Computed properties of Na2TaNbN4 (C2/m)

The starting structure is that of NaTaN2 (R-3m), with half of the Ta replaced by Nb in one ordered arrangement.

How was it computed?
The geometry is from PBE (VASP, 520 eV cutoff) under symmetry constraints. Values from the machine-learned potential PET-OMat-S follow a separate relaxation.

Computing times, on virtual CPUs of a shared server
Method | k-points | One run
PBE (VASP) | 8×8×5 | 2.5 min on 2 CPUs
PET-OMat-S | n/a | under 1 s on 1 CPU
One run is the wall time to compute the 8-atom cell from scratch, at fixed geometry with those k-points, plus any analysis of its bands, orbitals and charges, which differs between methods.

A machine-learned potential finds that this structure, once disturbed, distorts and gains at least 11 meV per atom.

Where are the atoms?
data_Na2TaNbN4
_symmetry_space_group_name_H-M 'C2/m'
_symmetry_Int_Tables_number 12
_cell_length_a 11.536
_cell_length_b 3.136
_cell_length_c 5.432
_cell_angle_alpha 90
_cell_angle_beta 99.02
_cell_angle_gamma 90
loop_
_atom_site_label
_atom_site_fract_x
_atom_site_fract_y
_atom_site_fract_z
N1 0.0965 0 0.366
N2 0.4038 0 0.1351
Na1 0.7498 0 0.2497
Nb1 0 0 0
Ta1 0 0.5 0.5

Na has 6 N at 2.52 Å; Ta has 6 N at 2.11 to 2.12 Å; Nb has 6 N at 2.12 Å.

What does the calculation predict?
Property | PBE | PET-OMat-S
Band gap (eV) | 1.09 | n/a
Formation energy (eV/atom) | −0.862 | −0.868
Volume per atom (Å³) | 12.13 | 12.23
Bulk modulus (GPa) | n/a | 129

In PBE the gap is indirect; the valence edge is mainly N p.

What is known of its stability?
At 0 K, PET-OMat-S finds it unstable, with imaginary vibration at the zone centre (down to 193i cm⁻¹).